Relaxed structures: YbZn2P2

In YbZn2P2, every Zn atom was replaced by Ga, Ag, Cd or Hg. Each began in the structure of YbZn2P2, and the atoms and the lattice relaxed within its symmetry.

YbZn2P2 (P-3m1), relaxed in PBEsol (our DFT code) (doubtful):
{"group": "P-3m1", "cell": {"a": 3.98, "c": 6.498}, "sites": [["P", "2d", "1/3", "2/3", 0.7453], ["Yb", "1a", 0, 0, 0], ["Zn", "2d", "1/3", "2/3", 0.3619]]}

YbZn2P2 (P-3m1), relaxed in r2SCAN (our DFT code):
{"group": "P-3m1", "cell": {"a": 4.011, "c": 6.616}, "sites": [["P", "2d", "1/3", "2/3", 0.7422], ["Yb", "1a", 0, 0, 0], ["Zn", "2d", "1/3", "2/3", 0.3631]]}

YbZn2P2 (P-3m1), relaxed in mBEEF (VASP):
{"group": "P-3m1", "cell": {"a": 4.025, "c": 6.707}, "sites": [["P", "2d", "1/3", "2/3", 0.7409], ["Yb", "1a", 0, 0, 0], ["Zn", "2d", "1/3", "2/3", 0.3632]]}

YbZn2P2 (P-3m1), relaxed in HSE06 (our DFT code):
{"group": "P-3m1", "cell": {"a": 4.041, "c": 6.794}, "sites": [["P", "2d", "1/3", "2/3", 0.7388], ["Yb", "1a", 0, 0, 0], ["Zn", "2d", "1/3", "2/3", 0.3662]]}

YbGa2P2 (P-3m1), unstable to distortion according to a learned potential, relaxed in r2SCAN (our DFT code):
{"group": "P-3m1", "cell": {"a": 4.324, "c": 6.014}, "sites": [["Ga", "2d", "1/3", "2/3", 0.3358], ["P", "2d", "1/3", "2/3", 0.7365], ["Yb", "1a", 0, 0, 0]]}

YbGa2P2 (P-3m1), unstable to distortion according to a learned potential, relaxed in mBEEF (VASP):
{"group": "P-3m1", "cell": {"a": 4.326, "c": 6.072}, "sites": [["Ga", "2d", "1/3", "2/3", 0.3382], ["P", "2d", "1/3", "2/3", 0.7348], ["Yb", "1a", 0, 0, 0]]}

YbAg2P2 (P-3m1), relaxed in PBEsol (our DFT code):
{"group": "P-3m1", "cell": {"a": 4.092, "c": 6.445}, "sites": [["Ag", "2d", "1/3", "2/3", 0.3628], ["P", "2d", "1/3", "2/3", 0.767], ["Yb", "1a", 0, 0, 0]]}

YbAg2P2 (P-3m1), relaxed in r2SCAN (our DFT code):
{"group": "P-3m1", "cell": {"a": 4.128, "c": 6.591}, "sites": [["Ag", "2d", "1/3", "2/3", 0.366], ["P", "2d", "1/3", "2/3", 0.7676], ["Yb", "1a", 0, 0, 0]]}

YbAg2P2 (P-3m1), relaxed in mBEEF (VASP):
{"group": "P-3m1", "cell": {"a": 4.22, "c": 6.411}, "sites": [["Ag", "2d", "1/3", "2/3", 0.3452], ["P", "2d", "1/3", "2/3", 0.746], ["Yb", "1a", 0, 0, 0]]}

YbCd2P2 (P-3m1), relaxed in r2SCAN (our DFT code):
{"group": "P-3m1", "cell": {"a": 4.273, "c": 6.903}, "sites": [["Cd", "2d", "1/3", "2/3", 0.3602], ["P", "2d", "1/3", "2/3", 0.7663], ["Yb", "1a", 0, 0, 0]]}

YbCd2P2 (P-3m1), relaxed in mBEEF (VASP):
{"group": "P-3m1", "cell": {"a": 4.27, "c": 6.963}, "sites": [["Cd", "2d", "1/3", "2/3", 0.3587], ["P", "2d", "1/3", "2/3", 0.763], ["Yb", "1a", 0, 0, 0]]}

YbHg2P2 (P-3m1), relaxed in r2SCAN (our DFT code):
{"group": "P-3m1", "cell": {"a": 4.31, "c": 6.9}, "sites": [["Hg", "2d", "1/3", "2/3", 0.3424], ["P", "2d", "1/3", "2/3", 0.7682], ["Yb", "1a", 0, 0, 0]]}

YbHg2P2 (P-3m1), relaxed in mBEEF (VASP):
{"group": "P-3m1", "cell": {"a": 4.274, "c": 7.054}, "sites": [["Hg", "2d", "1/3", "2/3", 0.3283], ["P", "2d", "1/3", "2/3", 0.7624], ["Yb", "1a", 0, 0, 0]]}

YbHg2P2 (P-3m1), relaxed in HSE06 (our DFT code):
{"group": "P-3m1", "cell": {"a": 4.3, "c": 7.08}, "sites": [["Hg", "2d", "1/3", "2/3", 0.3439], ["P", "2d", "1/3", "2/3", 0.7602], ["Yb", "1a", 0, 0, 0]]}

YbAg2P2 (P-3m1), held on the lattice of YbZn2P2, relaxed in PBEsol (our DFT code):
{"group": "P-3m1", "cell": {"a": 3.98, "c": 6.498}, "sites": [["Ag", "2d", "1/3", "2/3", 0.3674], ["P", "2d", "1/3", "2/3", 0.7699], ["Yb", "1a", 0, 0, 0]]}

YbAg2P2 (P-3m1), held on the lattice of YbZn2P2, relaxed in r2SCAN (our DFT code):
{"group": "P-3m1", "cell": {"a": 4.011, "c": 6.616}, "sites": [["Ag", "2d", "1/3", "2/3", 0.3695], ["P", "2d", "1/3", "2/3", 0.77], ["Yb", "1a", 0, 0, 0]]}

YbAg2P2 (P-3m1), held on the lattice of YbZn2P2, relaxed in mBEEF (VASP):
{"group": "P-3m1", "cell": {"a": 4.023, "c": 6.743}, "sites": [["Ag", "2d", "1/3", "2/3", 0.3657], ["P", "2d", "1/3", "2/3", 0.7528], ["Yb", "1a", 0, 0, 0]]}
